Relaxed structures: CdHg2Zn2Se5

Films of CdHg2Zn2Se5 with (010) faces were cut to different thicknesses. Each has the bulk's composition, and bare surfaces. Indices refer to the conventional cell of the ordered crystal (Imm2). On the tetragonal axes of the simpler crystal in which Cd and Hg aren't told apart, (010) is of the type {100}. The in-plane lattice was held at the bulk's, and all atoms relaxed.

CdHg2Zn2Se5 (Imm2), relaxed in LDA (CP2K):
{"group": "Imm2", "cell": {"a": 4.131, "b": 4.134, "c": 29.703}, "sites": [["Cd", "2b", 0, 0.5, 0.5078], ["Hg", "2b", 0, 0.5, 0.2923], ["Hg", "2b", 0, 0.5, 0.9005], ["Se", "2a", 0, 0, 0.0613], ["Se", "2a", 0, 0, 0.2379], ["Se", "2a", 0, 0, 0.4547], ["Se", "2a", 0, 0, 0.6497], ["Se", "2a", 0, 0, 0.8465], ["Zn", "2b", 0, 0.5, 0.1053], ["Zn", "2b", 0, 0.5, 0.694]]}

The (010) surface of CdHg2Zn2Se5 (Imm2), 4.2 Å film, relaxed in HSE06 (our DFT code):
20
Lattice="4.2105 0 0 0 30.1362 0 0 0 15.0835" pbc="T T F"
Se 0 13.406 6.241
Se 0 25.333 6.206
Se 0 1.521 6.305
Se 0 7.094 6.276
Se 0 19.386 6.461
Zn 2.105 6.15 7.104
Hg 2.105 12.242 7.237
Hg 2.105 24.151 7.184
Cd 2.105 0.365 7.263
Zn 2.105 18.432 7.277
Zn 0 3.364 7.807
Cd 0 15.433 7.82
Hg 0 27.31 7.846
Hg 0 9.083 7.899
Zn 0 21.218 7.979
Se 2.105 4.318 8.623
Se 2.105 16.589 8.778
Se 2.105 22.162 8.808
Se 2.105 28.474 8.843
Se 2.105 10.265 8.877

The (010) surface of CdHg2Zn2Se5 (Imm2), 4.2 Å film, relaxed in PBEsol (our DFT code):
20
Lattice="4.1654 0 0 0 29.9152 0 0 0 15.0835" pbc="T T F"
Se 0 13.32 6.243
Se 0 25.134 6.201
Se 0 1.533 6.304
Se 0 7.016 6.26
Se 0 19.249 6.44
Zn 2.083 6.094 7.117
Hg 2.083 23.951 7.203
Cd 2.083 0.381 7.279
Hg 2.083 12.153 7.262
Zn 2.083 18.31 7.277
Zn 0 3.352 7.807
Cd 0 15.338 7.805
Hg 0 27.11 7.822
Hg 0 8.994 7.88
Zn 0 21.051 7.967
Se 2.083 4.291 8.643
Se 2.083 16.491 8.779
Se 2.083 21.973 8.824
Se 2.083 28.277 8.84
Se 2.083 10.177 8.883

The (010) surface of CdHg2Zn2Se5 (Imm2), 4.2 Å film, relaxed in r2SCAN (our DFT code):
20
Lattice="4.189 0 0 0 30.2001 0 0 0 15.0835" pbc="T T F"
Se 0 13.446 6.228
Se 0 25.385 6.19
Se 0 1.542 6.308
Se 0 7.084 6.275
Se 0 19.424 6.467
Zn 2.095 6.154 7.113
Hg 2.095 24.189 7.199
Cd 2.095 0.38 7.286
Hg 2.095 12.269 7.258
Zn 2.095 18.478 7.287
Zn 0 3.378 7.796
Cd 0 15.48 7.798
Hg 0 27.369 7.826
Hg 0 9.089 7.885
Zn 0 21.254 7.97
Se 2.095 4.324 8.616
Se 2.095 16.642 8.776
Se 2.095 22.184 8.809
Se 2.095 10.285 8.893
Se 2.095 28.546 8.855

The (010) surface of CdHg2Zn2Se5 (Imm2), 4.2 Å film, relaxed in LDA (CP2K):
20
Lattice="4.1307 0 0 0 29.7033 0 0 0 15.0835" pbc="T T F"
Se 0 13.208 6.221
Se 0 24.964 6.179
Se 0 1.506 6.307
Se 0 6.987 6.256
Se 0 19.118 6.472
Zn 2.065 6.069 7.107
Hg 2.065 23.796 7.198
Cd 2.065 0.355 7.289
Hg 2.065 12.058 7.26
Zn 2.065 18.177 7.292
Zn 0 3.325 7.792
Cd 0 15.207 7.794
Hg 0 26.91 7.824
Hg 0 8.945 7.885
Zn 0 20.921 7.977
Se 2.065 4.267 8.612
Se 2.065 16.358 8.776
Se 2.065 21.839 8.828
Se 2.065 10.112 8.904
Se 2.065 28.059 8.863

The (010) surface of CdHg2Zn2Se5 (Imm2), 6.3 Å film, relaxed in HSE06 (our DFT code):
30
Lattice="4.2105 0 0 0 30.1362 0 0 0 17.1671" pbc="T T F"
Se 0 25.538 6.245
Se 0 7.199 6.283
Se 0 13.633 6.273
Se 0 1.799 6.401
Se 0 19.547 6.437
Cd 2.105 0.408 6.892
Zn 2.105 6.134 6.892
Hg 2.105 12.27 6.892
Hg 2.105 24.177 6.867
Zn 2.105 18.44 6.957
Zn 0 2.964 8.584
Se 2.105 4.384 8.584
Hg 0 8.547 8.584
Se 2.105 10.265 8.584
Cd 0 14.963 8.584
Se 2.105 16.632 8.584
Zn 0 20.775 8.584
Se 2.105 22.188 8.584
Hg 0 26.824 8.584
Se 2.105 28.542 8.584
Zn 2.105 18.44 10.21
Cd 2.105 0.408 10.275
Zn 2.105 6.134 10.275
Hg 2.105 12.27 10.275
Hg 2.105 24.177 10.3
Se 0 19.547 10.73
Se 0 1.799 10.766
Se 0 7.199 10.884
Se 0 13.633 10.894
Se 0 25.538 10.922

The (010) surface of CdHg2Zn2Se5 (Imm2), 6.3 Å film, relaxed in PBEsol (our DFT code):
30
Lattice="4.1654 0 0 0 29.9152 0 0 0 17.1671" pbc="T T F"
Se 0 25.357 6.245
Se 0 7.136 6.281
Se 0 13.555 6.281
Se 0 1.81 6.412
Se 0 19.414 6.444
Zn 2.083 6.094 6.938
Hg 2.083 12.192 6.946
Hg 2.083 23.995 6.913
Cd 2.083 0.426 6.952
Zn 2.083 18.325 7.008
Zn 0 2.933 8.584
Se 2.083 4.336 8.584
Hg 0 8.441 8.584
Se 2.083 10.164 8.584
Cd 0 14.844 8.584
Se 2.083 16.505 8.584
Zn 0 20.598 8.584
Se 2.083 21.99 8.584
Hg 0 26.596 8.584
Se 2.083 28.319 8.584
Cd 2.083 0.426 10.215
Zn 2.083 6.094 10.229
Hg 2.083 12.192 10.221
Zn 2.083 18.325 10.16
Hg 2.083 23.995 10.254
Se 0 19.414 10.723
Se 0 1.81 10.755
Se 0 7.136 10.886
Se 0 13.555 10.886
Se 0 25.357 10.922

The (010) surface of CdHg2Zn2Se5 (Imm2), 6.3 Å film, relaxed in r2SCAN (our DFT code):
30
Lattice="4.189 0 0 0 30.2001 0 0 0 17.1671" pbc="T T F"
Se 0 25.595 6.231
Se 0 7.186 6.269
Se 0 13.683 6.273
Se 0 1.834 6.412
Se 0 19.588 6.445
Cd 2.095 0.433 6.928
Zn 2.095 6.142 6.91
Hg 2.095 12.302 6.927
Hg 2.095 24.218 6.891
Zn 2.095 18.496 6.987
Zn 0 2.983 8.584
Se 2.095 4.399 8.584
Hg 0 8.513 8.584
Se 2.095 10.264 8.584
Cd 0 14.998 8.584
Se 2.095 16.682 8.584
Zn 0 20.8 8.584
Se 2.095 22.204 8.584
Hg 0 26.85 8.584
Se 2.095 28.605 8.584
Cd 2.095 0.433 10.239
Hg 2.095 12.302 10.24
Zn 2.095 18.496 10.18
Zn 2.095 6.142 10.258
Hg 2.095 24.218 10.276
Se 0 19.588 10.722
Se 0 1.834 10.755
Se 0 7.186 10.898
Se 0 13.683 10.895
Se 0 25.595 10.936

The (010) surface of CdHg2Zn2Se5 (Imm2), 6.3 Å film, relaxed in LDA (CP2K):
30
Lattice="4.1307 0 0 0 29.7033 0 0 0 17.1671" pbc="T T F"
Se 0 7.087 6.289
Se 0 13.461 6.289
Se 0 25.187 6.254
Se 0 1.815 6.425
Se 0 19.274 6.461
Hg 2.065 23.831 6.941
Cd 2.065 0.425 6.968
Zn 2.065 6.051 6.95
Hg 2.065 12.103 6.969
Zn 2.065 18.185 7.022
Zn 0 2.928 8.584
Se 2.065 4.307 8.584
Hg 0 8.376 8.584
Se 2.065 10.074 8.584
Cd 0 14.731 8.584
Se 2.065 16.376 8.584
Zn 0 20.451 8.584
Se 2.065 21.824 8.584
Hg 0 26.409 8.584
Se 2.065 28.108 8.584
Zn 2.065 18.185 10.145
Cd 2.065 0.425 10.2
Zn 2.065 6.051 10.217
Hg 2.065 12.103 10.198
Hg 2.065 23.831 10.226
Se 0 1.815 10.742
Se 0 19.274 10.706
Se 0 7.087 10.878
Se 0 13.461 10.879
Se 0 25.187 10.913

The (010) surface of CdHg2Zn2Se5 (Imm2), 8.3 Å film, relaxed in HSE06 (our DFT code):
40
Lattice="4.2105 0 0 0 30.1362 0 0 0 19.2506" pbc="T T F"
Se 0 25.418 6.111
Se 0 7.114 6.235
Se 0 13.593 6.208
Se 0 1.826 6.36
Se 0 19.513 6.425
Cd 2.105 0.512 7.043
Zn 2.105 6.144 7.016
Hg 2.105 12.318 7.042
Hg 2.105 24.145 6.992
Zn 2.105 18.49 7.086
Hg 0 27.048 8.109
Hg 0 8.829 8.189
Cd 0 15.097 8.338
Zn 0 20.899 8.436
Zn 0 3.058 8.456
Se 2.105 28.599 8.639
Se 2.105 4.416 8.697
Se 2.105 10.359 8.726
Se 2.105 16.684 8.703
Se 2.105 22.23 8.696
Se 0 1.616 10.548
Se 0 25.427 10.525
Se 0 7.162 10.555
Se 0 13.531 10.611
Se 0 19.484 10.554
Zn 2.105 5.831 10.814
Zn 2.105 18.126 10.795
Cd 2.105 0.029 10.912
Hg 2.105 11.979 11.142
Hg 2.105 23.898 11.062
Zn 0 3.422 12.165
Cd 0 15.58 12.208
Zn 0 21.212 12.235
Hg 0 27.386 12.208
Hg 0 9.077 12.258
Se 2.105 4.445 12.826
Se 2.105 16.894 12.89
Se 2.105 22.182 13.015
Se 2.105 28.661 13.042
Se 2.105 10.35 13.139

The (010) surface of CdHg2Zn2Se5 (Imm2), 8.3 Å film, relaxed in PBEsol (our DFT code):
40
Lattice="4.1654 0 0 0 29.9152 0 0 0 19.2506" pbc="T T F"
Se 0 25.234 6.117
Se 0 13.51 6.229
Se 0 7.061 6.252
Se 0 1.83 6.384
Se 0 19.375 6.449
Hg 2.083 23.971 7.031
Cd 2.083 0.531 7.122
Zn 2.083 6.116 7.062
Hg 2.083 12.246 7.111
Zn 2.083 18.372 7.146
Hg 0 26.823 8.139
Hg 0 8.728 8.24
Cd 0 14.984 8.356
Zn 0 3.036 8.465
Zn 0 20.723 8.456
Se 2.083 4.381 8.708
Se 2.083 16.567 8.728
Se 2.083 22.043 8.709
Se 2.083 28.385 8.666
Se 2.083 10.278 8.764
Se 0 1.61 10.523
Se 0 7.086 10.541
Se 0 19.338 10.542
Se 0 25.236 10.486
Se 0 13.427 10.584
Zn 2.083 5.765 10.795
Zn 2.083 17.994 10.785
Cd 2.083 0.027 10.895
Hg 2.083 23.685 11.011
Hg 2.083 11.865 11.112
Zn 0 3.414 12.105
Cd 0 15.489 12.128
Hg 0 27.203 12.14
Hg 0 9.014 12.22
Zn 0 21.074 12.188
Se 2.083 4.418 12.802
Se 2.083 16.787 12.867
Se 2.083 22.019 12.998
Se 2.083 28.468 13.022
Se 2.083 10.277 13.134

The (010) surface of CdHg2Zn2Se5 (Imm2), 8.3 Å film, relaxed in r2SCAN (our DFT code):
40
Lattice="4.189 0 0 0 30.2001 0 0 0 19.2506" pbc="T T F"
Se 0 25.455 6.094
Se 0 7.086 6.225
Se 0 13.619 6.213
Se 0 1.854 6.379
Se 0 19.553 6.442
Zn 2.095 6.149 7.039
Hg 2.095 24.182 7.043
Cd 2.095 0.544 7.106
Hg 2.095 12.343 7.113
Zn 2.095 18.548 7.12
Hg 0 27.127 8.044
Hg 0 8.846 8.141
Cd 0 15.145 8.317
Zn 0 20.933 8.442
Zn 0 3.077 8.461
Se 2.095 4.425 8.705
Se 2.095 16.738 8.712
Se 2.095 22.247 8.721
Se 2.095 28.668 8.665
Se 2.095 10.361 8.769
Se 0 1.638 10.538
Se 0 7.147 10.529
Se 0 19.525 10.546
Se 0 25.461 10.481
Se 0 13.568 10.585
Zn 2.095 5.833 10.809
Zn 2.095 18.177 10.789
Cd 2.095 0.045 10.934
Hg 2.095 23.946 11.11
Hg 2.095 12.027 11.207
Zn 0 3.448 12.131
Cd 0 15.644 12.144
Hg 0 27.443 12.138
Hg 0 9.082 12.207
Zn 0 21.249 12.211
Se 2.095 4.453 12.809
Se 2.095 16.955 12.872
Se 2.095 22.186 13.025
Se 2.095 28.719 13.038
Se 2.095 10.355 13.157

The (010) surface of CdHg2Zn2Se5 (Imm2), 8.3 Å film, relaxed in LDA (CP2K):
40
Lattice="4.1307 0 0 0 29.7033 0 0 0 19.2506" pbc="T T F"
Se 0 25.068 6.117
Se 0 7.029 6.27
Se 0 13.427 6.254
Se 0 1.835 6.397
Se 0 19.241 6.475
Hg 2.065 23.815 7.029
Cd 2.065 0.518 7.116
Zn 2.065 6.081 7.067
Hg 2.065 12.166 7.138
Zn 2.065 18.232 7.159
Hg 0 26.602 8.18
Hg 0 8.636 8.3
Cd 0 14.871 8.391
Zn 0 3.021 8.475
Zn 0 20.57 8.477
Se 2.065 4.358 8.705
Se 2.065 16.453 8.744
Se 2.065 21.886 8.697
Se 2.065 28.174 8.658
Se 2.065 10.2 8.777
Se 0 1.601 10.507
Se 0 19.209 10.546
Se 0 25.051 10.473
Se 0 7.035 10.554
Se 0 13.322 10.593
Zn 2.065 5.718 10.774
Zn 2.065 17.873 10.776
Cd 2.065 0.02 10.86
Hg 2.065 23.487 10.951
Hg 2.065 11.751 11.071
Zn 0 3.38 12.091
Cd 0 15.37 12.135
Hg 0 27.017 12.112
Hg 0 8.963 12.221
Zn 0 20.932 12.184
Se 2.065 4.389 12.775
Se 2.065 16.686 12.854
Se 2.065 21.881 12.981
Se 2.065 28.279 12.996
Se 2.065 10.217 13.133
